Computed properties of RbBrF2 (R-3m)

This crystal was derived from KBrF2 (R-3m) by replacing K by Rb.

The geometry is from HSE06 (VASP, 520 eV cutoff) under symmetry constraints. Single-point runs followed with revTPSS (VASP). Values from r2SCAN (VASP) and the machine-learned potential PET-MAD-S 1.6 follow a separate relaxation.

Computing times, on virtual CPUs of a shared Intel Xeon server
Method | k-points | One run
HSE06 (VASP) | 4×4×4 | 5.9 min on 2 CPUs
r2SCAN (VASP) | 8×8×8 | 5.3 min on 1 CPU
revTPSS (VASP) | 8×8×8 | 6.5 min on 1 CPU
r2SCAN-L (VASP) | 8×8×8 | 3 min on 1 CPU
DD-RSH-CAM (VASP) | 5×5×5 | 3.7 min on 8 CPUs
HSE06+BSE (VASP) | 7×7×7 | 16 min on 16 CPUs
PET-MAD-S 1.6 | n/a | under 1 s on 1 CPU
One run is the wall time to compute the 4-atom cell from scratch, at fixed geometry with those k-points, plus any analysis of its bands, orbitals and charges, which differs between methods. One run of DD-RSH-CAM (VASP) leaves out the run for its permittivity. Semilocal runs correct the energies, forces and stresses of HSE06 (VASP) for a coarse k-mesh, and a single run's time leaves them out. The time of a method with +BSE in its name includes its semilocal bands and screening, but not the run whose gap it borrows.

The formation energy's elemental references include the Br2 molecule. The HSE06 k-mesh is coarse, which can put its gap about 0.05 eV off.

The crystal is trigonal (R-3m). Its primitive cell in extended XYZ format, in Å:
4
Lattice="2.2907 3.9675 0 -2.2907 3.9675 0 0 -2.645 6.1245" pbc="T T T"
F 0 2.645 1.101
F 0 2.645 5.024
Rb 0 0 0
Br 0 2.645 3.062

Rb has 6 F at 2.86 Å.

At 0 K, PBEsol in the program Quantum ESPRESSO finds almost no stiffness against one strain, though local-orbital PBEsol in the program SIESTA finds no imaginary vibration at the zone centre.

Property | Method and value
Band gap (eV) | HSE06 gives 4.63, r2SCAN gives 3.36, revTPSS gives 3.34
Formation energy (eV/atom) | HSE06 gives −1.825, r2SCAN gives −1.933, PET-MAD-S 1.6 gives −1.954
Volume per atom (Å³) | HSE06 gives 27.83, r2SCAN gives 26.92, PET-MAD-S 1.6 gives 26.99
Harmonic-mean electron mass (m_e) | r2SCAN gives 1.156
Harmonic-mean hole mass (m_e) | r2SCAN gives 2.84
Highest TO phonon at Γ (cm⁻¹) | r2SCAN gives 456, PET-MAD-S 1.6 gives 479

In HSE06 the gap is indirect; the valence edge is mainly Br p and F p; the conduction edge is mainly Br p and F p. The hybrid DD-RSH-CAM in the program VASP disagrees on the band gap, giving 8.03 eV. Excitons were added by the Bethe-Salpeter equation (HSE06+BSE, in VASP), on PBEsol bands moved rigidly to the gap of HSE06. In tests, such excitons' binding energies lay up to 35% above those of published calculations. The ions are held still. In a polar crystal their screening weakens the real binding, at times severalfold if it is well under 1 eV. HSE06's gap is often 1 to 3 eV too narrow in a wide-gap crystal, and about 1 eV in a thin film, which puts the excitons too low by as much, and an index up to 15% too high. In HSE06+BSE, the lowest direct exciton's binding energy is 3.77 eV and the lowest bright exciton's energy is 3.23 eV. The binding energy counts from the smallest direct gap, and that exciton is dark or weak.